V3Mn3SnPb (P3m1)

V3Mn3SnPb was built from V3Mn3Sn2 (P-6m2; itself made from Mn3Sn by substitution) by making a 2 + 2 superlattice of Sn and Pb (0001) planes.

VASP relaxed the cell in PBEsol, with PBE PAW potentials (V_sv, Mn_pv, Sn_d, Pb_d), a 500 eV cutoff, Gaussian smearing of 0.1 eV. A copy was also relaxed with the machine-learned potential PET-OMat-S.

Computing times, on virtual CPUs of a shared server
Method | k-points | One run
PBEsol (VASP) | 7×7×4 | 4.1 min on 16 CPUs
PET-OMat-S | n/a | under 1 s on 1 CPU
One run is the wall time to compute the 16-atom cell from scratch, at fixed geometry with those k-points, plus any analysis of its bands, orbitals and charges, which differs between methods.

The density of states is a broadened average over interpolated bands, and can be 20% or more from the value at the Fermi level itself. The formation energy's elemental references include antiferromagnetic fcc Mn. The spins were started parallel, and another order may lie lower.

The crystal is trigonal (P3m1). Its primitive cell in POSCAR format:
V3Mn3SnPb
1.0
5.5908 0 0
-2.7954 4.8417 0
0 0 8.5383
V Mn Pb Sn
6 6 2 2
Direct
0.8554 0.7107 0.998
0.854 0.708 0.5017
0.2893 0.1446 0.998
0.292 0.146 0.5017
0.8554 0.1446 0.998
0.854 0.146 0.5017
0.1443 0.2885 0.2533
0.145 0.29 0.747
0.7115 0.8557 0.2533
0.71 0.855 0.747
0.1443 0.8557 0.2533
0.145 0.855 0.747
0.3333 0.6667 0.0006
0.6667 0.3333 0.2489
0.3333 0.6667 0.4999
0.6667 0.3333 0.7506

Formation energy (eV/atom): PBEsol gives 0.120, PET-OMat-S gives 0.130
Spin moment per atom (μB): PBEsol gives 0.35
Volume per atom (Å³): PBEsol gives 14.45, PET-OMat-S gives 14.80
Bulk modulus (GPa): PET-OMat-S gives 99
Density of states within 0.4 eV of E_F (states/eV per atom): PBEsol gives 0.87

It has no band gap in PBEsol, and the states at the Fermi level are mainly Mn d and V d.

At 0 K, PET-OMat-S finds no imaginary vibration in a supercell of 64 atoms. In PBEsol it is unstable against its elements.